Relaxed structures: Cd3Zn4Se7

One point defect at a time was put into Cd3Zn4Se7: Se vacancy (next to 2 Cd and 2 Zn); Se vacancy (next to 1 Cd and 3 Zn); O interstitial. The perfect cell has 28 atoms. Its lattice was held, and the atoms relaxed.

A neutral Se vacancy (next to 2 Cd and 2 Zn) in Cd3Zn4Se7 (R3), 28-atom cell, relaxed in HSE06:
27
Lattice="-5.5034 -3.1774 6.8035 0 -6.3547 -6.8035 5.5034 -3.1774 6.8035" pbc="T T T"
Se 0.017 -6.321 -6.22
Zn 0.049 -6.386 -3.76
Zn -1.481 -4.099 -0.662
Zn -0.598 -8.922 -0.595
Zn 2.376 -5.897 -0.58
Se 1.453 -8.051 0.334
Se 0.73 -4.2 0.299
Cd -2.526 -6.876 2.201
Cd 1.504 -8.178 3.021
Cd 0.703 -4.099 2.966
Zn -1.518 -10.894 3.052
Se -3.984 -4.986 3.649
Se 3.203 -3.623 3.712
Se -3.136 -9.161 3.769
Se 4.026 -7.652 3.758
Se -0.253 -6.391 3.829
Se -0.965 -2.181 3.846
Se 0.792 -10.55 3.933
Zn -0.12 -6.447 6.319
Cd -3.915 -4.967 6.3
Cd 3.144 -3.605 6.369
Cd 1.37 -10.342 6.695
Se -0.864 -8.631 7.17
Se 2.25 -6.008 7.199
Se -1.454 -4.552 7.292
Zn -0.781 -8.551 9.64
Zn 2.229 -5.932 9.745

A neutral Se vacancy (next to 2 Cd and 2 Zn) in Cd3Zn4Se7 (R3), 28-atom cell, relaxed in PBEsol:
27
Lattice="-5.441 -3.1413 6.7277 0 -6.2827 -6.7277 5.441 -3.1413 6.7277" pbc="T T T"
Se 0.002 -6.281 -6.162
Zn 0.04 -6.349 -3.712
Zn -1.403 -3.994 -0.683
Zn 2.37 -5.852 -0.536
Zn -1.013 -8.44 -0.327
Cd -4.047 -7.216 -0.199
Se 1.339 -7.935 0.315
Se 0.75 -4.154 0.34
Cd -2.388 -6.935 2.13
Zn -1.52 -10.799 2.981
Cd 1.521 -8.08 2.961
Cd 0.672 -4.004 3.013
Se -3.856 -4.999 3.526
Se -3.098 -9.077 3.736
Se 4.016 -7.564 3.694
Se 3.198 -3.612 3.659
Se 0.789 -10.456 3.848
Se -0.242 -6.328 3.791
Se -0.989 -2.125 3.905
Cd -3.84 -4.94 6.186
Zn -0.113 -6.348 6.257
Cd 3.034 -3.532 6.29
Se -0.776 -8.569 7.059
Se 2.239 -5.948 7.108
Se -1.436 -4.459 7.21
Zn -0.721 -8.472 9.506
Zn 2.258 -5.879 9.617

A neutral Se vacancy (next to 2 Cd and 2 Zn) in Cd3Zn4Se7 (R3), 28-atom cell, relaxed in r2SCAN:
27
Lattice="-5.4786 -3.1631 6.7752 0 -6.3262 -6.7752 5.4786 -3.1631 6.7752" pbc="T T T"
Se 0.018 -6.28 -6.185
Zn 0.051 -6.354 -3.74
Zn -1.476 -4.082 -0.659
Zn -0.616 -8.869 -0.586
Zn 2.367 -5.87 -0.578
Se 1.434 -8.004 0.327
Se 0.72 -4.193 0.3
Cd -2.487 -6.852 2.16
Zn -1.517 -10.843 3.041
Cd 1.499 -8.139 3.01
Cd 0.694 -4.072 2.967
Se -3.959 -4.974 3.62
Se 4.017 -7.614 3.745
Se 3.199 -3.608 3.689
Se -3.12 -9.117 3.754
Se -0.261 -6.363 3.832
Se -0.978 -2.155 3.837
Se 0.782 -10.514 3.912
Zn -0.126 -6.421 6.306
Cd -3.902 -4.946 6.27
Cd 3.125 -3.59 6.343
Cd 1.402 -10.294 6.652
Se -0.86 -8.601 7.138
Se 2.235 -5.995 7.172
Se -1.444 -4.528 7.27
Zn -0.771 -8.516 9.594
Zn 2.215 -5.912 9.701

A neutral Se vacancy (next to 1 Cd and 3 Zn) in Cd3Zn4Se7 (R3), 28-atom cell, relaxed in HSE06:
27
Lattice="-5.5034 -3.1774 6.8035 0 -6.3547 -6.8035 5.5034 -3.1774 6.8035" pbc="T T T"
Se 0.045 -6.424 -6.24
Zn 0.249 -5.927 -3.899
Zn -0.631 -8.752 -0.973
Zn -1.434 -4.635 -0.451
Zn 2.287 -5.853 -0.377
Se -2.138 -6.945 0.105
Se 1.512 -8.1 0.259
Se 0.729 -4.174 0.579
Cd -2.203 -6.888 2.77
Cd 1.604 -8.12 2.88
Zn 4.657 -5.407 2.9
Cd 0.293 -3.48 3.53
Se 0.764 -10.543 3.664
Se -3.994 -5.058 3.681
Se 3.153 -3.623 3.662
Se 4.064 -7.659 3.84
Se -3.064 -9.186 3.872
Se 0.06 -6.263 3.924
Cd 0.809 -10.45 6.326
Cd 3.146 -3.654 6.298
Zn -0.043 -6.412 6.361
Cd -3.822 -5.127 6.372
Se 2.363 -6.099 7.13
Se -0.879 -8.592 7.213
Se -1.392 -4.497 7.183
Zn 1.855 -6.091 9.477
Zn -1.566 -4.617 9.667

A neutral Se vacancy (next to 1 Cd and 3 Zn) in Cd3Zn4Se7 (R3), 28-atom cell, relaxed in PBEsol:
27
Lattice="-5.441 -3.1413 6.7277 0 -6.2827 -6.7277 5.441 -3.1413 6.7277" pbc="T T T"
Se 0.039 -6.37 -6.163
Zn 0.243 -5.907 -3.834
Zn -0.632 -8.643 -0.972
Zn 2.26 -5.784 -0.366
Zn -1.416 -4.58 -0.447
Se -2.106 -6.871 0.095
Se 1.479 -8.009 0.246
Se 0.716 -4.13 0.607
Cd -2.172 -6.822 2.74
Cd 1.58 -8.022 2.853
Zn 4.606 -5.348 2.866
Cd 0.252 -3.384 3.462
Se 0.759 -10.426 3.628
Se -3.949 -5.01 3.639
Se 3.088 -3.588 3.592
Se -3.017 -9.095 3.845
Se 4.024 -7.575 3.802
Se 0.07 -6.15 3.879
Cd 3.108 -3.616 6.208
Cd 0.794 -10.339 6.271
Zn -0.037 -6.332 6.292
Cd -3.769 -5.078 6.299
Se 2.341 -6.037 7.043
Se -0.874 -8.486 7.132
Se -1.362 -4.426 7.096
Zn 1.863 -6.022 9.378
Zn -1.539 -4.57 9.559

A neutral Se vacancy (next to 1 Cd and 3 Zn) in Cd3Zn4Se7 (R3), 28-atom cell, relaxed in r2SCAN:
27
Lattice="-5.4786 -3.1631 6.7752 0 -6.3262 -6.7752 5.4786 -3.1631 6.7752" pbc="T T T"
Se 0.042 -6.408 -6.193
Zn 0.255 -5.908 -3.868
Zn -0.63 -8.705 -0.981
Zn -1.426 -4.617 -0.452
Zn 2.272 -5.828 -0.372
Se -2.124 -6.918 0.089
Se 1.497 -8.062 0.25
Se 0.719 -4.164 0.588
Cd -2.184 -6.864 2.752
Cd 1.597 -8.078 2.872
Zn 4.636 -5.379 2.886
Cd 0.255 -3.424 3.504
Se 0.765 -10.504 3.646
Se 3.128 -3.608 3.628
Se -3.977 -5.036 3.66
Se 4.058 -7.62 3.829
Se -3.043 -9.156 3.866
Se 0.067 -6.215 3.919
Cd 0.795 -10.407 6.308
Zn -0.042 -6.379 6.341
Cd -3.795 -5.111 6.345
Cd 3.131 -3.646 6.262
Se 2.355 -6.087 7.101
Se -0.886 -8.545 7.185
Se -1.371 -4.464 7.153
Zn 1.855 -6.067 9.437
Zn -1.552 -4.601 9.625

A neutral O interstitial in Cd3Zn4Se7 (R3), 28-atom cell, relaxed in HSE06:
29
Lattice="-5.5034 -3.1774 6.8035 0 -6.3547 -6.8035 5.5034 -3.1774 6.8035" pbc="T T T"
Se -0.047 -6.399 -6.204
Zn 0.012 -6.409 -3.747
Zn -1.508 -4.676 -0.67
Zn 2.303 -5.91 -0.472
Zn -0.752 -8.576 -0.352
Se 0.697 -4.22 0.312
Se 1.529 -8.088 0.38
Se -2.281 -6.776 0.361
O -2.414 -2.849 1.535
Zn -1.586 -10.884 2.93
Zn 4.679 -5.389 2.922
Cd 0.603 -4.011 2.941
Cd 1.606 -8.171 3.008
Cd -2.411 -6.794 3.001
Zn -3.175 -2.686 3.254
Se 3.163 -3.582 3.601
Se 4.095 -7.68 3.709
Se 0.689 -10.508 3.8
Se -3.166 -9.201 3.848
Se -4.072 -4.913 3.787
Se -0.016 -6.342 4.02
Se -0.869 -2.136 4.033
Cd 3.131 -3.575 6.214
Cd 0.73 -10.427 6.439
Cd -3.924 -5.024 6.408
Zn -0.123 -6.364 6.484
Se 2.358 -6.074 6.745
Se -0.946 -8.546 7.253
Se -1.47 -4.459 7.271

A neutral O interstitial in Cd3Zn4Se7 (R3), 28-atom cell, relaxed in PBEsol:
29
Lattice="-5.441 -3.1413 6.7277 0 -6.2827 -6.7277 5.441 -3.1413 6.7277" pbc="T T T"
Se -0.061 -6.345 -6.13
Zn 0.021 -6.34 -3.706
Zn -1.501 -4.636 -0.677
Zn 2.272 -5.842 -0.47
Zn -0.744 -8.479 -0.334
Se 0.675 -4.179 0.299
Se 1.509 -7.992 0.381
Se -2.257 -6.702 0.361
O -2.307 -2.809 1.527
Zn -1.572 -10.756 2.895
Zn 4.62 -5.328 2.885
Cd 0.576 -3.957 2.899
Cd 1.59 -8.075 2.986
Cd -2.373 -6.71 2.979
Zn -3.132 -2.643 3.212
Se 3.119 -3.539 3.541
Se 4.062 -7.591 3.657
Se -4.031 -4.843 3.727
Se 0.676 -10.392 3.753
Se -3.128 -9.097 3.805
Se -0.002 -6.261 4.003
Se -0.865 -2.098 4
Cd 3.077 -3.54 6.13
Cd -3.879 -4.972 6.324
Cd 0.715 -10.325 6.372
Zn -0.12 -6.294 6.444
Se 2.333 -6.018 6.666
Se -0.946 -8.455 7.17
Se -1.456 -4.403 7.19

A neutral O interstitial in Cd3Zn4Se7 (R3), 28-atom cell, relaxed in r2SCAN:
29
Lattice="-5.4786 -3.1631 6.7752 0 -6.3262 -6.7752 5.4786 -3.1631 6.7752" pbc="T T T"
Se -0.053 -6.386 -6.165
Zn 0.017 -6.38 -3.726
Zn -1.507 -4.663 -0.674
Zn 2.288 -5.889 -0.475
Zn -0.747 -8.535 -0.337
Se 0.687 -4.209 0.293
Se 1.519 -8.049 0.382
Se -2.268 -6.746 0.361
O -2.347 -2.818 1.532
Zn -1.58 -10.84 2.916
Zn 4.65 -5.361 2.903
Cd 0.576 -3.981 2.912
Cd 1.602 -8.129 3.007
Cd -2.398 -6.764 2.997
Zn -3.147 -2.662 3.233
Se 3.142 -3.566 3.574
Se 4.092 -7.639 3.692
Se -4.06 -4.872 3.745
Se 0.684 -10.47 3.773
Se -3.15 -9.172 3.833
Se -0.011 -6.304 4.027
Se -0.87 -2.111 4.033
Cd 3.107 -3.573 6.186
Cd 0.721 -10.391 6.413
Cd -3.9 -5.002 6.365
Zn -0.127 -6.337 6.479
Se 2.341 -6.067 6.721
Se -0.955 -8.509 7.22
Se -1.458 -4.433 7.244
